Relaxed structures: NaAgCl2

In NaAgCl2, every Ag atom was replaced by K or Au. Each began in the structure of NaAgCl2, and the atoms and the lattice relaxed within its symmetry.

NaAgCl2 (P4/mmm), relaxed in r2SCAN (VASP):
{"group": "P4/mmm", "cell": {"a": 3.931, "c": 5.546}, "sites": [["Ag", "1d", 0.5, 0.5, 0.5], ["Cl", "1b", 0, 0, 0.5], ["Cl", "1c", 0.5, 0.5, 0], ["Na", "1a", 0, 0, 0]]}

NaAgCl2 (P4/mmm), relaxed in PBE (Quantum ESPRESSO):
{"group": "P4/mmm", "cell": {"a": 3.997, "c": 5.632}, "sites": [["Ag", "1d", 0.5, 0.5, 0.5], ["Cl", "1b", 0, 0, 0.5], ["Cl", "1c", 0.5, 0.5, 0], ["Na", "1a", 0, 0, 0]]}

NaAgCl2 (P4/mmm), relaxed in revPBE (GPAW):
{"group": "P4/mmm", "cell": {"a": 4.079, "c": 5.737}, "sites": [["Ag", "1d", 0.5, 0.5, 0.5], ["Cl", "1b", 0, 0, 0.5], ["Cl", "1c", 0.5, 0.5, 0], ["Na", "1a", 0, 0, 0]]}

NaAgCl2 (P4/mmm), relaxed in WC (SIESTA):
{"group": "P4/mmm", "cell": {"a": 3.891, "c": 5.488}, "sites": [["Ag", "1d", 0.5, 0.5, 0.5], ["Cl", "1b", 0, 0, 0.5], ["Cl", "1c", 0.5, 0.5, 0], ["Na", "1a", 0, 0, 0]]}

NaKCl2 (P4/mmm), relaxed in r2SCAN (VASP):
{"group": "P4/mmm", "cell": {"a": 4.251, "c": 5.999}, "sites": [["Cl", "1b", 0, 0, 0.5], ["Cl", "1c", 0.5, 0.5, 0], ["K", "1d", 0.5, 0.5, 0.5], ["Na", "1a", 0, 0, 0]]}

NaKCl2 (P4/mmm), relaxed in revPBE (GPAW):
{"group": "P4/mmm", "cell": {"a": 4.412, "c": 6.234}, "sites": [["Cl", "1b", 0, 0, 0.5], ["Cl", "1c", 0.5, 0.5, 0], ["K", "1d", 0.5, 0.5, 0.5], ["Na", "1a", 0, 0, 0]]}

NaKCl2 (P4/mmm), relaxed in WC (SIESTA):
{"group": "P4/mmm", "cell": {"a": 4.232, "c": 5.982}, "sites": [["Cl", "1b", 0, 0, 0.5], ["Cl", "1c", 0.5, 0.5, 0], ["K", "1d", 0.5, 0.5, 0.5], ["Na", "1a", 0, 0, 0]]}

NaAuCl2 (P4/mmm), unstable to distortion according to a learned potential, relaxed in r2SCAN (VASP):
{"group": "P4/mmm", "cell": {"a": 3.946, "c": 5.508}, "sites": [["Au", "1d", 0.5, 0.5, 0.5], ["Cl", "1b", 0, 0, 0.5], ["Cl", "1c", 0.5, 0.5, 0], ["Na", "1a", 0, 0, 0]]}

NaAuCl2 (P4/mmm), unstable to distortion according to a learned potential, relaxed in revPBE (GPAW):
{"group": "P4/mmm", "cell": {"a": 4.118, "c": 5.579}, "sites": [["Au", "1d", 0.5, 0.5, 0.5], ["Cl", "1b", 0, 0, 0.5], ["Cl", "1c", 0.5, 0.5, 0], ["Na", "1a", 0, 0, 0]]}

NaAuCl2 (P4/mmm), unstable to distortion according to a learned potential, relaxed in WC (SIESTA):
{"group": "P4/mmm", "cell": {"a": 3.902, "c": 5.468}, "sites": [["Au", "1d", 0.5, 0.5, 0.5], ["Cl", "1b", 0, 0, 0.5], ["Cl", "1c", 0.5, 0.5, 0], ["Na", "1a", 0, 0, 0]]}

NaAuCl2 (P4/mmm), held on the lattice of NaAgCl2, relaxed in r2SCAN (VASP):
{"group": "P4/mmm", "cell": {"a": 3.931, "c": 5.547}, "sites": [["Au", "1d", 0.5, 0.5, 0.5], ["Cl", "1b", 0, 0, 0.5], ["Cl", "1c", 0.5, 0.5, 0], ["Na", "1a", 0, 0, 0]]}

NaAuCl2 (P4/mmm), held on the lattice of NaAgCl2, relaxed in PBE (Quantum ESPRESSO):
{"group": "P4/mmm", "cell": {"a": 3.997, "c": 5.632}, "sites": [["Au", "1d", 0.5, 0.5, 0.5], ["Cl", "1b", 0, 0, 0.5], ["Cl", "1c", 0.5, 0.5, 0], ["Na", "1a", 0, 0, 0]]}

NaAuCl2 (P4/mmm), held on the lattice of NaAgCl2, relaxed in revPBE (GPAW):
{"group": "P4/mmm", "cell": {"a": 4.079, "c": 5.737}, "sites": [["Au", "1d", 0.5, 0.5, 0.5], ["Cl", "1b", 0, 0, 0.5], ["Cl", "1c", 0.5, 0.5, 0], ["Na", "1a", 0, 0, 0]]}

NaAuCl2 (P4/mmm), held on the lattice of NaAgCl2, relaxed in WC (SIESTA):
{"group": "P4/mmm", "cell": {"a": 3.89, "c": 5.489}, "sites": [["Au", "1d", 0.5, 0.5, 0.5], ["Cl", "1b", 0, 0, 0.5], ["Cl", "1c", 0.5, 0.5, 0], ["Na", "1a", 0, 0, 0]]}
